Relaxed structures: MnCo3B2

Films of MnCo3B2 with (110) faces were cut to different thicknesses. Each has the bulk's composition, and bare surfaces. Indices refer to the conventional cell of the ordered crystal (Fmm2). On the tetragonal axes of the simpler crystal in which Mn and Co aren't told apart, (110) is of the type {112}. The in-plane lattice was held at the bulk's, and all atoms relaxed.

The (110) surface of MnCo3B2 (Fmm2), 3.6 Å film, spin-polarized, relaxed in r2SCAN:
12
Lattice="4.1542 0 0 0 7.0825 0 0 0 15.9732" pbc="T T F"
Mn 3.083 1.184 6.776
Co 2.054 3.593 6.863
B 1.004 1.921 7.225
Co 3.038 5.773 7.161
B 0.963 5.219 7.264
Co 1.036 0.016 7.958
Co 4.122 3.557 8.015
B 0.042 1.678 8.71
B 0.001 5.463 8.748
Co 2.12 2.232 8.813
Co 3.105 0.051 9.111
Mn 2.075 4.725 9.197

The (110) surface of MnCo3B2 (Fmm2), 3.6 Å film, spin-polarized, relaxed in PBEsol:
12
Lattice="4.126 0 0 0 6.9502 0 0 0 15.9732" pbc="T T F"
Co 2.028 3.51 6.789
Mn 3.048 1.173 6.911
Co 3.063 5.682 7.13
B 0.995 1.881 7.226
B 0.975 5.124 7.222
Co 1.061 0.006 8.022
Co 4.063 3.481 7.951
B 0.002 5.356 8.747
B 0.023 1.649 8.751
Co 2.061 2.207 8.844
Mn 2.076 4.648 9.062
Co 3.096 0.035 9.184

The (110) surface of MnCo3B2 (Fmm2), 5.4 Å film, spin-polarized, relaxed in r2SCAN:
18
Lattice="4.1542 0 0 0 7.0825 0 0 0 17.7663" pbc="T T F"
Co 1.973 3.591 6.591
Mn 3.068 1.186 6.975
Co 3.075 5.764 7.099
B 0.991 1.882 7.224
B 0.909 5.295 7.175
Co 4.072 3.539 7.692
Co 1.029 0.004 8.135
B 4.131 1.778 8.883
Co 2.054 2.301 8.883
Mn 2.054 4.675 8.883
B 4.131 5.385 8.883
Co 3.08 0.004 9.632
Co 0.037 3.539 10.074
B 3.118 1.882 10.542
B 3.199 5.295 10.591
Co 1.033 5.764 10.667
Mn 1.04 1.186 10.791
Co 2.136 3.591 11.176

The (110) surface of MnCo3B2 (Fmm2), 5.4 Å film, spin-polarized, relaxed in PBEsol:
18
Lattice="4.126 0 0 0 6.9502 0 0 0 17.7663" pbc="T T F"
Co 1.979 3.505 6.676
Mn 3.031 1.138 7.04
B 0.965 1.83 7.218
B 0.924 5.176 7.172
Co 3.069 5.727 7.199
Co 4.01 3.461 7.69
Co 1.004 0.01 8.143
B 4.103 1.739 8.883
Co 2.04 2.306 8.883
Mn 2.04 4.619 8.883
B 4.103 5.244 8.883
Co 3.077 0.01 9.623
Co 0.071 3.461 10.077
B 3.116 1.83 10.549
B 3.157 5.176 10.594
Co 1.012 5.727 10.567
Mn 1.05 1.138 10.726
Co 2.102 3.505 11.09

The (110) surface of MnCo3B2 (Fmm2), 7.2 Å film, spin-polarized, relaxed in r2SCAN:
24
Lattice="4.1542 0 0 0 7.0825 0 0 0 19.5594" pbc="T T F"
Co 1.987 3.585 6.606
Mn 3.076 1.199 6.965
Co 3.065 5.757 7.078
B 1.014 1.907 7.227
B 0.932 5.276 7.169
Co 4.071 3.554 7.722
Co 1.035 0.014 8.059
B 0.001 1.801 8.836
Co 2.089 2.323 8.942
Mn 2.074 4.667 8.921
B 0.004 5.344 8.857
Co 3.102 7.067 9.403
Co 4.111 3.526 10.156
Mn 0.985 1.126 10.639
Co 0.97 5.865 10.618
B 3.055 1.803 10.703
B 3.058 5.342 10.723
Co 2.024 3.555 11.501
Co 3.142 0.013 11.837
B 2.045 5.448 12.332
B 2.126 1.734 12.39
Co 4.147 2.216 12.482
Mn 4.137 4.74 12.595
Co 1.072 0.044 12.953

The (110) surface of MnCo3B2 (Fmm2), 7.2 Å film, spin-polarized, relaxed in PBEsol:
24
Lattice="4.126 0 0 0 6.9502 0 0 0 19.5594" pbc="T T F"
Co 1.996 3.509 6.698
Mn 3.04 1.154 7.021
B 0.993 1.851 7.214
B 0.944 5.167 7.177
Co 3.067 5.714 7.201
Co 4.024 3.462 7.714
Co 1.014 0.021 8.112
B 4.116 1.749 8.86
Co 2.069 2.305 8.936
Mn 2.04 4.595 8.93
B 4.112 5.23 8.868
Co 3.056 6.943 9.439
Co 4.108 3.468 10.12
Mn 0.998 1.119 10.63
Co 0.969 5.781 10.623
B 3.052 1.755 10.691
B 3.049 5.224 10.7
Co 2.024 3.496 11.447
Co 3.141 6.937 11.845
B 2.046 5.326 12.346
B 2.094 1.692 12.382
Co 4.097 2.239 12.358
Mn 4.124 4.629 12.539
Co 1.042 0.034 12.861
